Magnetic moments of NaCrSiO4 (P213)

The starting structure is that of NaAlSiO4 (P213), with Al replaced by Cr.

Method
VASP relaxed the atoms and the lattice in PBE+U, with PBE PAW potentials (O, Na_pv, Si, Cr_pv), a 520 eV cutoff, Gaussian smearing of 0.05 eV, U = 3.7 eV on Cr d and 3×3×3 k-points along the computed cell's own vectors. r2SCAN was run once at that geometry, with no U, from the same starting spins. Its potential for Cr has the 3p shell in the core. The spins are collinear and spin–orbit coupling is left out, so no moment has an orbital part. An atom's moment is the part within a sphere round it, so the atoms' moments needn't add up to the cell's. In a test, such moments on V to Ni lay typically 0.2 to 0.4 μB from measured ordered moments. In a test, a search of spin orders like the one below ended with antiparallel spins for three in four known antiferromagnets, and with parallel ones for seven in eight ferromagnets.

Computing times, on virtual CPUs of a shared Intel Xeon server
Method | k-points | Work | Runs | Total CPU time
PBE+U (VASP) | 3×3×3 | 1 cell of 28 atoms, relaxed | 4 | 61 min
r2SCAN (VASP) | 3×3×3 | 1 cell of 28 atoms, fixed geometry | 1 | 19 min
A total includes any relaxation, mostly from another method's geometry, and further runs for band edges, spin states, other properties or references, whose cells and meshes can differ.

A machine-learned potential finds that the relaxed structure, once disturbed, distorts and gains about 13 meV per atom or more. The PBE+U formation energy is against the pure elements, each relaxed by the same method but with no U on Cr. It includes the fitted corrections of Wang et al. (2021) that the Materials Project uses: −0.687 eV for each O and −1.999 eV for each Cr. In a test on known compounds, such values lay typically 0.05 eV per atom from measured enthalpies, and over 0.18 in one case of ten. It doesn't show whether the crystal is stable against other compounds.

Structure
The crystal is cubic (P213). Its 28-atom cell in POSCAR format:
NaCrSiO4
1.0
7.5792 0 0
0 7.5792 0
0 0 7.5792
O Na Si Cr
16 4 4 4
Direct
0.8921 0.3198 0.5123
0.3921 0.1802 0.4877
0.1079 0.8198 0.9877
0.1802 0.4877 0.3921
0.9877 0.1079 0.8198
0.4877 0.3921 0.1802
0.3198 0.5123 0.8921
0.5123 0.8921 0.3198
0.8198 0.9877 0.1079
0.6802 0.0123 0.6079
0.0123 0.6079 0.6802
0.6079 0.6802 0.0123
0.1386 0.1386 0.1386
0.3614 0.8614 0.6386
0.6386 0.3614 0.8614
0.8614 0.6386 0.3614
0.2301 0.2699 0.7301
0.2699 0.7301 0.2301
0.7301 0.2301 0.2699
0.7699 0.7699 0.7699
0.986 0.514 0.486
0.514 0.486 0.986
0.486 0.986 0.514
0.014 0.014 0.014
0.7173 0.7827 0.2173
0.7827 0.2173 0.7173
0.2173 0.7173 0.7827
0.2827 0.2827 0.2827

Spin moments in μB, in the same order of atoms:
PBE+U: 0.00 0.00 0.00 0.00 0.00 0.00 0.00 0.00 0.00 0.00 0.00 0.00 −0.02 −0.02 −0.02 −0.02 0.00 0.00 0.00 0.00 0.01 0.01 0.01 0.01 2.86 2.86 2.86 2.86
r2SCAN: 0.02 0.02 0.02 0.02 0.02 0.02 0.02 0.02 0.02 0.02 0.02 0.02 0.00 0.00 0.00 0.00 0.00 0.00 0.00 0.00 0.02 0.02 0.02 0.02 2.78 2.78 2.78 2.78

Results
Property | Method and value
Net spin moment of the 28-atom cell | PBE+U gives 12.00 μB, r2SCAN gives 12.00 μB
Formation energy | PBE+U gives −2.520 eV/atom
Volume | PBE+U gives 15.55 Å³ per atom

In PBE+U the state given has parallel spins, and a gap at the computed k-points. Its spins started with sizes of 4 μB on Cr. The crystal was first relaxed from a start with parallel spins, and two other patterns of signs were then tried at that geometry. The first state is the one given. The nearest other had antiparallel spins that don't cancel, with a net moment of 6.00 μB for this cell, and lay 3 meV per atom of Cr above it. So small a difference leaves the true order open. The relaxation kept the symmetry of the atoms and their starting spins. Any distortions of under 0.02 Å were then averaged out.